Relaxed structures: Au4Cu2Zn3

The outermost plane of Au on both faces of a (001) film of Au4Cu2Zn3 was replaced by Pd, Ag or Cd. The film has 18 atoms in its cell. They relaxed, at the in-plane lattice that an earlier step gave it.

A (001) film of Au4Cu2Zn3, about 12 Å thick (on the ordered crystal's own axes), relaxed in PBEsol:
18
Lattice="6.2235 0.0002 0 -1.1456 3.598 0 0 0 22.6494" pbc="T T F"
Au 3.744 1.192 6.539
Au 1.143 2.345 6.541
Zn 4.956 3.559 6.551
Zn 1.807 0.575 8.364
Cu 5.558 1.77 8.383
Cu 3.154 2.985 8.371
Au 1.357 2.413 10.224
Au 4.95 3.557 10.231
Zn 3.767 1.199 10.268
Zn 1.776 0.566 12.381
Au -0.552 1.806 12.419
Au 3.04 2.949 12.425
Zn 3.736 1.19 14.286
Cu 1.244 2.377 14.279
Cu 5.063 3.593 14.266
Au 1.799 0.573 16.11
Zn -0.558 1.804 16.098
Au 3.255 3.018 16.108

A (001) film of Au4Cu2Zn3, about 12 Å thick (on the ordered crystal's own axes), relaxed in r2SCAN:
18
Lattice="6.2235 0.0002 0 -1.1456 3.598 0 0 0 22.6494" pbc="T T F"
Au 3.742 1.191 6.464
Au 1.122 2.339 6.468
Zn 4.949 3.557 6.48
Zn 1.808 0.576 8.315
Cu 5.547 1.766 8.34
Cu 3.161 2.988 8.322
Au 1.373 2.419 10.193
Au 4.952 3.558 10.207
Zn 3.771 1.201 10.254
Zn 1.772 0.564 12.396
Au -0.554 1.805 12.443
Au 3.024 2.944 12.457
Zn 3.735 1.189 14.335
Cu 1.237 2.375 14.327
Cu 5.074 3.597 14.31
Au 1.801 0.574 16.186
Zn -0.552 1.806 16.169
Au 3.275 3.024 16.182

A (001) film of Au4Cu2Zn3, about 12 Å thick (on the ordered crystal's own axes), with Pd for the outermost Au, relaxed in PBEsol:
18
Lattice="6.2235 0.0002 0 -1.1456 3.598 0 0 0 22.5707" pbc="T T F"
Pd 3.855 1.227 6.602
Pd 1.147 2.346 6.615
Zn 5 3.573 6.595
Zn 1.93 0.614 8.264
Cu 3.147 2.983 8.323
Cu 5.588 1.779 8.381
Zn 3.779 1.203 10.23
Au 1.353 2.412 10.188
Au 4.973 3.565 10.193
Zn 1.764 0.562 12.341
Au 5.648 1.798 12.378
Au 3.044 2.951 12.383
Cu 1.25 2.379 14.248
Cu 5.033 3.584 14.19
Zn 3.613 1.15 14.307
Pd 1.688 0.537 15.969
Zn 5.621 1.79 15.975
Pd 3.251 3.016 15.956

A (001) film of Au4Cu2Zn3, about 12 Å thick (on the ordered crystal's own axes), with Pd for the outermost Au, relaxed in r2SCAN:
18
Lattice="6.2235 0.0002 0 -1.1456 3.598 0 0 0 22.5707" pbc="T T F"
Pd 3.887 1.238 6.509
Pd 1.142 2.345 6.531
Zn 5.017 3.579 6.519
Zn 1.964 0.625 8.191
Cu 5.598 1.782 8.331
Cu 3.17 2.991 8.258
Au 1.383 2.422 10.141
Zn 3.792 1.207 10.207
Au 4.983 3.568 10.169
Zn 1.751 0.557 12.364
Au 5.638 1.795 12.402
Au 3.014 2.941 12.429
Cu 5.023 3.581 14.24
Cu 1.228 2.372 14.313
Zn 3.579 1.139 14.38
Pd 3.255 3.018 16.04
Pd 1.656 0.527 16.061
Zn 5.604 1.784 16.051

A (001) film of Au4Cu2Zn3, about 12 Å thick (on the ordered crystal's own axes), with Ag for the outermost Au, relaxed in PBEsol:
18
Lattice="6.2235 0.0002 0 -1.1456 3.598 0 0 0 22.5707" pbc="T T F"
Ag 3.785 1.205 6.459
Ag 1.182 2.358 6.467
Zn 4.986 3.569 6.65
Zn 1.86 0.592 8.317
Cu 3.152 2.985 8.323
Cu 5.589 1.78 8.366
Zn 3.773 1.201 10.228
Au 1.363 2.415 10.179
Au 4.951 3.558 10.201
Zn 1.77 0.564 12.343
Au -0.554 1.805 12.37
Au 3.034 2.947 12.392
Cu 1.245 2.378 14.248
Cu 5.032 3.583 14.205
Zn 3.683 1.173 14.254
Zn 5.635 1.794 15.921
Ag 1.758 0.56 16.112
Ag 3.216 3.005 16.104

A (001) film of Au4Cu2Zn3, about 12 Å thick (on the ordered crystal's own axes), with Ag for the outermost Au, relaxed in r2SCAN:
18
Lattice="6.2235 0.0002 0 -1.1456 3.598 0 0 0 22.5707" pbc="T T F"
Ag 3.793 1.208 6.373
Ag 1.179 2.357 6.384
Zn 4.992 3.571 6.594
Zn 1.866 0.594 8.269
Cu 5.59 1.78 8.324
Cu 3.163 2.989 8.272
Au 1.383 2.422 10.146
Zn 3.778 1.203 10.207
Au 4.955 3.559 10.181
Zn 1.765 0.562 12.364
Au -0.557 1.804 12.39
Au 3.014 2.941 12.424
Cu 5.031 3.583 14.247
Zn 3.677 1.171 14.301
Cu 1.234 2.374 14.299
Zn 5.629 1.792 15.977
Ag 1.75 0.557 16.198
Ag 3.218 3.006 16.187

A (001) film of Au4Cu2Zn3, about 12 Å thick (on the ordered crystal's own axes), with Cd for the outermost Au, relaxed in PBEsol:
18
Lattice="6.2235 0.0002 0 -1.1456 3.598 0 0 0 22.5707" pbc="T T F"
Cd 1.12 2.338 6.204
Cd 3.745 1.192 6.283
Zn 4.969 3.563 6.726
Cu 3.092 2.966 8.328
Zn 1.827 0.582 8.376
Cu 5.548 1.767 8.357
Zn 3.747 1.193 10.238
Au 1.331 2.405 10.208
Au 4.92 3.548 10.198
Zn 1.796 0.572 12.333
Au -0.523 1.815 12.372
Au 3.067 2.958 12.362
Zn 3.716 1.183 14.194
Cu 1.305 2.397 14.243
Cu 5.073 3.597 14.214
Zn -0.572 1.799 15.845
Cd 1.798 0.572 16.287
Cd 3.277 3.025 16.367

A (001) film of Au4Cu2Zn3, about 12 Å thick (on the ordered crystal's own axes), with Cd for the outermost Au, relaxed in r2SCAN:
18
Lattice="6.2235 0.0002 0 -1.1456 3.598 0 0 0 22.5707" pbc="T T F"
Cd 1.095 2.33 6.062
Cd 3.734 1.189 6.171
Zn 4.959 3.56 6.65
Zn 1.813 0.577 8.32
Cu 5.538 1.763 8.297
Cu 3.081 2.962 8.266
Zn 3.738 1.19 10.205
Au 1.334 2.406 10.182
Au 4.905 3.543 10.17
Zn 1.805 0.575 12.365
Au -0.507 1.82 12.4
Au 3.063 2.957 12.389
Cu 0.005 0.002 14.273
Zn 3.73 1.188 14.251
Cu 1.317 2.401 14.305
Zn -0.562 1.803 15.92
Cd 1.809 0.576 16.399
Cd 3.303 3.033 16.509
